Relaxed structures: MgZn7S5Se3

In MgZn7S5Se3, one S atom in 10 (site 3 of 5) was replaced by As, Br or Te. All runs used one cell of 32 atoms, in which the atoms and the lattice relaxed.

MgZn7S5Se3 (Cm), relaxed in r2SCAN+D3(BJ)-ATM:
{"group": "Cm", "cell": {"a": 26.322, "b": 3.891, "c": 6.742, "beta": 104.68}, "sites": [["Mg", "2a", 0.378, 0.5, 0.223], ["S", "2a", 0.0297, 0.5, 0.2002], ["S", "2a", 0.0333, 0, 0.6969], ["S", "2a", 0.1558, 0.5, 0.6526], ["S", "2a", 0.2804, 0, 0.6129], ["S", "2a", 0.4105, 0, 0.4227], ["Se", "2a", 0.1534, 0, 0.1545], ["Se", "2a", 0.2788, 0.5, 0.1089], ["Se", "2a", 0.4084, 0.5, 0.8992], ["Zn", "2a", 0.002, 0.5, 0.5076], ["Zn", "2a", 0.0044, 0, 0.0005], ["Zn", "2a", 0.121, 0.5, 0.2983], ["Zn", "2a", 0.1251, 0, 0.7803], ["Zn", "2a", 0.2479, 0.5, 0.735], ["Zn", "2a", 0.2483, 0, 0.2583], ["Zn", "2a", 0.3729, 0, 0.699]]}

As substituting for S (site 3 of 5) in MgZn7S5Se3 (Cm), 1 in 10, spin-polarized, relaxed in r2SCAN:
32
Lattice="0.0029 7.8467 -0.0115 -1.7146 3.9132 6.5022 13.3243 -1.9569 0.0658" pbc="T T T"
Zn 13.246 1.975 0.074
Zn 13.235 5.877 0.062
Se 2.269 7.841 0.644
Se 2.279 3.925 0.666
Zn 9.654 1.929 1.512
Zn 9.657 5.915 1.499
Zn 6.198 3.924 1.727
Zn 6.258 7.849 1.739
Zn 2.847 1.948 1.967
S 11.942 1.942 2.039
Zn 2.855 5.897 1.967
S 11.946 5.9 2.035
As 8.522 3.929 2.27
S 8.574 7.847 2.296
S 5.142 1.946 2.521
S 5.147 5.905 2.518
Zn 12.45 0.001 3.287
Zn 12.421 3.92 3.259
S 1.389 1.965 3.778
S 1.371 5.875 3.759
Zn 8.907 7.841 4.61
Zn 8.971 3.91 4.654
Zn 5.431 1.955 4.834
Zn 5.433 5.887 4.831
Mg 1.912 7.839 5.038
Mg 1.943 3.927 5.059
S 11.19 3.917 5.299
S 11.151 7.837 5.266
Se 7.781 1.96 5.539
Se 7.784 5.875 5.533
Se 4.382 3.922 5.803
Se 4.343 7.844 5.764

As substituting for S (site 3 of 5) in MgZn7S5Se3 (Cm), 1 in 10, spin-polarized, relaxed in PBEsol:
32
Lattice="0.001 7.8009 -0.0043 -1.7028 3.8967 6.4662 13.2543 -1.9485 0.0712" pbc="T T T"
Zn 13.175 1.962 0.083
Zn 13.16 5.84 0.073
Se 2.25 7.796 0.65
Se 2.265 3.904 0.672
Zn 9.601 1.917 1.509
Zn 9.603 5.883 1.505
Zn 6.156 3.9 1.73
Zn 6.227 7.802 1.75
Zn 2.835 1.935 1.959
S 11.875 1.932 2.032
Zn 2.843 5.865 1.964
S 11.878 5.868 2.033
As 8.471 3.903 2.269
S 8.526 7.801 2.298
S 5.114 1.932 2.511
S 5.118 5.869 2.512
Zn 12.346 3.897 3.244
Zn 12.381 0.002 3.27
S 1.375 1.957 3.747
S 1.352 5.841 3.729
Zn 8.932 3.896 4.639
Zn 8.865 7.798 4.597
Zn 5.41 1.945 4.809
Zn 5.414 5.853 4.81
Mg 1.942 3.907 5.029
Mg 1.906 7.793 5.01
S 11.097 7.795 5.248
S 11.139 3.9 5.278
Se 7.745 1.952 5.514
Se 7.746 5.844 5.512
Se 4.331 7.799 5.745
Se 4.374 3.9 5.783

As substituting for S (site 3 of 5) in MgZn7S5Se3 (Cm), 1 in 10, spin-polarized, relaxed in r2SCAN+D3(BJ)-ATM:
32
Lattice="0.0032 7.815 -0.0124 -1.7069 3.8965 6.4735 13.2745 -1.9484 0.0683" pbc="T T T"
Zn 13.196 1.967 0.076
Zn 13.186 5.853 0.063
Se 2.26 7.809 0.639
Se 2.271 3.909 0.663
Zn 9.618 1.921 1.508
Zn 9.62 5.892 1.494
Zn 6.173 3.908 1.721
Zn 6.236 7.818 1.733
Zn 2.839 1.939 1.959
S 11.897 1.934 2.032
Zn 2.847 5.873 1.959
S 11.901 5.877 2.028
As 8.489 3.913 2.261
S 8.541 7.815 2.287
S 5.123 1.938 2.51
S 5.128 5.881 2.507
Zn 12.374 3.905 3.246
Zn 12.404 0.001 3.275
S 1.366 5.85 3.742
S 1.384 1.957 3.762
Zn 8.94 3.894 4.635
Zn 8.875 7.809 4.592
Zn 5.413 1.947 4.814
Zn 5.416 5.863 4.811
Mg 1.939 3.911 5.036
Mg 1.907 7.806 5.015
S 11.112 7.804 5.245
S 11.151 3.9 5.278
Se 7.754 1.953 5.517
Se 7.756 5.85 5.511
Se 4.327 7.813 5.739
Se 4.367 3.906 5.779

Br substituting for S (site 3 of 5) in MgZn7S5Se3 (Cm), 1 in 10, relaxed in r2SCAN:
32
Lattice="-0.0057 7.9146 0.0059 -1.7497 3.9635 6.6097 13.3074 -1.9883 -0.0054" pbc="T T T"
Se 2.29 3.962 0.682
Se 2.267 7.914 0.671
Zn 9.731 1.74 1.354
Zn 9.733 6.172 1.353
Zn 5.89 3.957 1.658
Zn 6.214 7.912 1.746
Zn 2.812 1.965 1.994
S 11.937 1.958 2.003
S 11.936 5.942 2.009
Zn 2.81 5.953 2.005
Br 8.559 3.952 2.285
S 8.537 7.908 2.321
S 5.133 1.949 2.565
S 5.13 5.961 2.572
Zn 12.411 -0.005 3.269
Zn 12.369 3.947 3.253
S 1.381 1.986 3.833
S 1.355 5.934 3.827
Zn 8.903 7.911 4.645
Zn 5.374 1.995 4.895
Zn 8.891 3.954 4.895
Zn 5.374 5.917 4.9
Mg 1.883 3.965 5.133
Mg 1.867 7.912 5.122
S 11.144 3.955 5.311
S 11.135 7.91 5.296
Se 7.736 5.957 5.563
Se 7.732 9.862 5.565
Se 4.324 7.911 5.847
Se 4.332 3.955 5.889
Zn 11.475 5.941 6.606
Zn 11.459 9.881 6.604

Br substituting for S (site 3 of 5) in MgZn7S5Se3 (Cm), 1 in 10, relaxed in PBEsol:
32
Lattice="-0.0069 7.867 0.0057 -1.737 3.9398 6.5726 13.2286 -1.9785 0.0006" pbc="T T T"
Se 2.273 3.939 0.684
Se 2.247 7.867 0.671
Zn 9.664 1.735 1.355
Zn 9.665 6.126 1.353
Zn 5.866 3.932 1.659
Zn 6.177 7.863 1.747
S 11.864 1.945 1.995
Zn 2.803 1.953 1.984
Zn 2.799 5.919 1.995
S 11.86 5.905 2.002
Br 8.506 3.926 2.278
S 8.481 7.859 2.318
S 5.103 1.933 2.556
S 5.098 5.926 2.563
Zn 12.289 3.922 3.234
Zn 12.335 -0.006 3.25
S 1.368 1.974 3.799
S 1.336 5.899 3.791
Zn 8.861 7.862 4.626
Zn 5.345 1.983 4.87
Zn 8.844 3.928 4.864
Zn 5.345 5.878 4.875
Mg 1.874 3.943 5.101
Mg 1.86 7.863 5.091
S 11.087 3.93 5.286
S 11.078 7.86 5.273
Se 7.693 5.921 5.536
Se 7.688 9.799 5.537
Se 4.31 7.861 5.821
Se 4.315 3.929 5.869
Zn 11.407 5.902 6.575
Zn 11.387 9.821 6.572

Br substituting for S (site 3 of 5) in MgZn7S5Se3 (Cm), 1 in 10, relaxed in r2SCAN+D3(BJ)-ATM:
32
Lattice="-0.0062 7.8821 0.0071 -1.7424 3.9484 6.5843 13.2514 -1.9809 -0.0053" pbc="T T T"
Zn 13.168 1.968 -0.001
Se 2.281 3.946 0.679
Se 2.257 7.883 0.668
Zn 9.688 6.144 1.35
Zn 9.686 1.735 1.35
Zn 5.869 3.941 1.652
Zn 6.187 7.88 1.742
Zn 2.803 1.957 1.987
S 11.886 1.95 1.997
Zn 2.802 5.93 1.996
S 11.884 5.917 2.004
Br 8.522 3.934 2.276
S 8.497 7.875 2.315
S 5.113 1.94 2.556
S 5.11 5.937 2.563
Zn 12.315 3.93 3.241
Zn 12.359 -0.005 3.256
S 1.376 1.979 3.819
S 1.348 5.91 3.809
Zn 8.867 7.879 4.629
Zn 5.351 1.987 4.876
Zn 8.854 3.938 4.874
Zn 5.35 5.894 4.881
Mg 1.875 3.951 5.112
Mg 1.859 7.878 5.102
S 11.1 3.939 5.291
S 11.09 7.877 5.278
Se 7.703 5.934 5.542
Se 7.698 9.821 5.544
Se 4.305 7.879 5.825
Se 4.312 3.939 5.868
Zn 11.408 9.84 6.582

Te substituting for S (site 3 of 5) in MgZn7S5Se3 (Cm), 1 in 10, relaxed in r2SCAN:
32
Lattice="-0.0004 7.882 0 -1.7422 3.9411 6.5984 13.324 -1.9711 0.0106" pbc="T T T"
Zn 13.261 1.977 0.019
Se 2.296 3.945 0.683
Se 2.275 7.878 0.658
Zn 9.698 1.837 1.404
Zn 9.701 6.044 1.406
Zn 6.002 3.941 1.68
Zn 6.252 7.881 1.745
Zn 2.818 1.949 1.996
S 11.963 1.947 2.006
Zn 2.818 5.932 2.005
S 11.966 5.934 2.01
Te 8.522 3.941 2.282
S 8.569 7.881 2.311
S 5.115 1.937 2.561
S 5.115 5.944 2.564
Zn 12.442 0.004 3.276
Zn 12.386 3.937 3.255
S 1.383 1.981 3.83
S 1.346 5.902 3.813
Zn 8.902 7.881 4.647
Zn 8.921 3.942 4.804
Zn 5.416 1.974 4.896
Zn 5.419 5.906 4.898
Mg 1.913 3.95 5.131
Mg 1.865 7.874 5.107
S 11.185 3.944 5.328
S 11.153 7.879 5.293
Se 7.769 1.961 5.58
Se 7.769 5.921 5.58
Se 4.302 7.88 5.818
Se 4.358 3.941 5.881
Zn 11.501 9.845 6.608

Te substituting for S (site 3 of 5) in MgZn7S5Se3 (Cm), 1 in 10, relaxed in PBEsol:
32
Lattice="-0.0004 7.8362 0 -1.7305 3.9182 6.5612 13.247 -1.9597 0.0139" pbc="T T T"
Zn 13.184 1.966 0.022
Se 2.282 3.922 0.686
Se 2.257 7.832 0.657
Zn 9.638 1.824 1.399
Zn 9.641 6.011 1.401
Zn 5.963 3.918 1.678
Zn 6.218 7.836 1.746
Zn 2.805 1.936 1.987
S 11.889 1.936 1.994
Zn 2.806 5.9 1.997
S 11.892 5.9 1.999
Te 8.469 3.918 2.273
S 8.518 7.835 2.305
S 5.086 1.924 2.55
S 5.086 5.911 2.554
Zn 12.305 3.914 3.234
Zn 12.366 0.004 3.256
S 1.369 1.97 3.798
S 1.327 5.867 3.778
Zn 8.859 7.835 4.624
Zn 8.878 3.919 4.781
Zn 5.39 1.963 4.869
Zn 5.394 5.871 4.871
Mg 1.908 3.929 5.099
Mg 1.856 7.827 5.075
S 11.128 3.921 5.301
S 11.095 7.832 5.267
Se 7.729 1.949 5.55
Se 7.729 5.887 5.55
Se 4.289 7.834 5.793
Se 4.346 3.918 5.858
Zn 11.431 9.788 6.572

Te substituting for S (site 3 of 5) in MgZn7S5Se3 (Cm), 1 in 10, relaxed in r2SCAN+D3(BJ)-ATM:
32
Lattice="-0.0004 7.8498 0 -1.7349 3.925 6.5715 13.2726 -1.9631 0.0118" pbc="T T T"
Zn 13.21 1.969 0.02
Se 2.288 3.929 0.681
Se 2.266 7.845 0.654
Zn 9.661 1.828 1.4
Zn 9.664 6.02 1.401
Zn 5.976 3.925 1.673
Zn 6.228 7.849 1.74
Zn 2.808 1.94 1.989
S 11.917 1.939 1.998
Zn 2.809 5.909 1.998
S 11.92 5.91 2.003
Te 8.487 3.925 2.273
S 8.535 7.849 2.303
S 5.096 1.928 2.551
S 5.096 5.92 2.554
Zn 12.336 3.921 3.242
Zn 12.394 0.004 3.264
S 1.378 1.973 3.815
S 1.339 5.877 3.797
Zn 8.869 7.849 4.628
Zn 8.89 3.926 4.786
Zn 5.396 1.966 4.876
Zn 5.4 5.882 4.879
Mg 1.908 3.934 5.11
Mg 1.857 7.841 5.087
S 11.145 3.928 5.308
S 11.111 7.846 5.273
Se 7.74 1.952 5.558
Se 7.74 5.897 5.558
Se 4.285 7.847 5.794
Se 4.342 3.925 5.859
Zn 11.456 9.804 6.581
